Crystal record: ZrVCoSi2 (I-4m2)

The starting structure is that of Co2ZrSi2 (I4/mmm), with 1/2 of the Co replaced by V in one ordered arrangement.

PBEsol: plane-wave DFT (Quantum ESPRESSO), gave the structure
PET-OMat-S: machine-learned potential, relaxed for itself
r2SCAN: meta-GGA DFT (GPAW), at the PBEsol geometry

Computing times, on virtual CPUs of a shared server
Method | k-points | One run
PBEsol (Quantum ESPRESSO) | 10×10×10 | 66 s on 8 CPUs
r2SCAN (GPAW) | 10×10×10 | not given
PET-OMat-S | n/a | under 1 s on 1 CPU
One run is the wall time to compute the 5-atom cell from scratch, at fixed geometry with those k-points, plus any analysis of its bands, orbitals and charges, which differs between methods.

The density of states is a broadened average over interpolated bands, and can be 20% or more from the value at the Fermi level itself. Bulk ZrVCoSi2 was computed with parallel spins. At its relaxed geometry under PBEsol, one antiparallel start ends within 15 meV per magnetic atom, so the true order is left open.

data_ZrVCoSi2
_symmetry_space_group_name_H-M 'I-4m2'
_symmetry_Int_Tables_number 119
_cell_length_a 3.721
_cell_length_b 3.721
_cell_length_c 10.345
_cell_angle_alpha 90
_cell_angle_beta 90
_cell_angle_gamma 90
loop_
_atom_site_label
_atom_site_fract_x
_atom_site_fract_y
_atom_site_fract_z
Si1 0 0 0.388
V1 0 0.5 0.25
Co1 0.5 0 0.25
Zr1 0 0 0

Property | Method and value
Formation energy (eV/atom) | PBEsol gives −0.607, PET-OMat-S gives −0.572
Bulk modulus (GPa) | PET-OMat-S gives 159
Density of states within 0.4 eV of E_F (states/eV per atom) | PBEsol gives 0.85, r2SCAN gives 0.53

At 0 K, PET-OMat-S finds no imaginary vibration in a supercell of 40 atoms.